Relaxed structures: Sr2GaSbO6

In Sr2GaSbO6, one Ga atom in 4 was replaced by Si or Pb. All runs used one cell of 40 atoms, in which the atoms and the lattice relaxed.

Si substituting for Ga in Sr2GaSbO6 (P4/mbm), 1 in 4, relaxed in PBEsol (VASP):
{"group": "I4/m", "cell": {"a": 7.788, "c": 16.073}, "sites": [["Ga", "2b", 0, 0, 0.5], ["Ga", "4c", 0, 0.5, 0], ["O", "4e", 0, 0, 0.1219], ["O", "4e", 0, 0, 0.3721], ["O", "8g", 0, 0.5, 0.126], ["O", "8h", 0.0052, 0.2535, 0.5], ["O", "8h", 0.0054, 0.2302, 0], ["O", "16i", 0.0651, 0.7501, 0.2481], ["Sb", "4d", 0, 0.5, 0.25], ["Sb", "4e", 0, 0, 0.2482], ["Si", "2a", 0, 0, 0], ["Sr", "16i", 0.2497, 0.25, 0.1095]]}

Pb substituting for Ga in Sr2GaSbO6 (P4/mbm), 1 in 4, relaxed in PBEsol (VASP):
{"group": "I4/m", "cell": {"a": 7.907, "c": 16.49}, "sites": [["Ga", "2b", 0, 0, 0.5], ["Ga", "4c", 0, 0.5, 0], ["O", "4e", 0, 0, 0.133], ["O", "4e", 0, 0, 0.3716], ["O", "8g", 0, 0.5, 0.1301], ["O", "8h", 0.028, 0.2479, 0.5], ["O", "8h", 0.0358, 0.2655, 0], ["O", "16i", 0.0611, 0.7504, 0.2516], ["Pb", "2a", 0, 0, 0], ["Sb", "4d", 0, 0.5, 0.25], ["Sb", "4e", 0, 0, 0.2516], ["Sr", "16i", 0.2421, 0.757, 0.3871]]}
